EuCrSb3 (Pbcm)

The starting structure is that of LaCrSb3 (Pbcm), with La replaced by Eu.

VASP relaxed the atoms and the lattice in PBE+U, with PBE PAW potentials (Cr_pv, Sb, Eu), a 520 eV cutoff, Gaussian smearing of 0.1 eV, U = 6 eV on Eu f and 2×4×5 k-points along the computed cell's own vectors. The spins are collinear and spin–orbit coupling is left out, so no moment has an orbital part. An atom's moment is the part within a sphere round it, so the atoms' moments needn't add up to the cell's. In a test, such moments on V to Ni lay typically 0.2 to 0.4 μB from measured ordered moments. In a test, a search of spin orders like the one below ended with antiparallel spins for three in four known antiferromagnets, and with parallel ones for seven in eight ferromagnets.

Computing times, on virtual CPUs of a shared Intel Xeon server
Method | k-points | Work | Runs | Total CPU time
PBE+U (VASP) | 2×4×5 | 1 cell of 20 atoms, relaxed | 5 | 56 h
A total includes any relaxation, mostly from another method's geometry, and further runs for band edges, spin states, other properties or references, whose cells and meshes can differ.

The PBE+U formation energy is against the pure elements, each relaxed by the same method, and has no fitted corrections. In a test on known compounds, such values lay typically 0.05 eV per atom from measured enthalpies, and over 0.18 in one case of ten. It doesn't show whether the crystal is stable against other compounds.

The crystal is orthorhombic, Pbcm (No. 57), with a = 13.785 Å, b = 6.257 Å, c = 6.055 Å. These and the sites are of the conventional cell, and the computed one has 20 atoms.

Element | Site | Position | Spin moment in PBE+U (μB)
Cr | 4c | 0.0890, 3/4, 0 | −2.27
Sb | 4d | 0.0626, 0.1055, 1/4 | 0.10
Sb | 4d | 0.2030, 0.4999, 1/4 | 0.08
Sb | 4c | 0.5021, 1/4, 0 | −0.01
Eu | 4d | 0.3075, 0.0031, 1/4 | 6.74

Net spin moment of the 20-atom cell: PBE+U gives 20.24 μB
Formation energy: PBE+U gives −0.367 eV/atom
Volume: PBE+U gives 26.11 Å³ per atom

In PBE+U the state given has antiparallel spins that don't cancel, and no gap or one of under 0.1 eV. Its spins started with sizes of 3 μB on Cr and 7 μB on Eu. The crystal was first relaxed from a start with the spin of Eu opposed to those of the 3d metals, and two other patterns of signs were then tried at that geometry. The first state is the one given. The nearest other had antiparallel spins that cancel, and lay 15 meV per atom of Cr or Eu above it. An order that wasn't tried may lie lower. The relaxation kept the symmetry of the atoms and their starting spins. Any distortions of under 0.02 Å were then averaged out.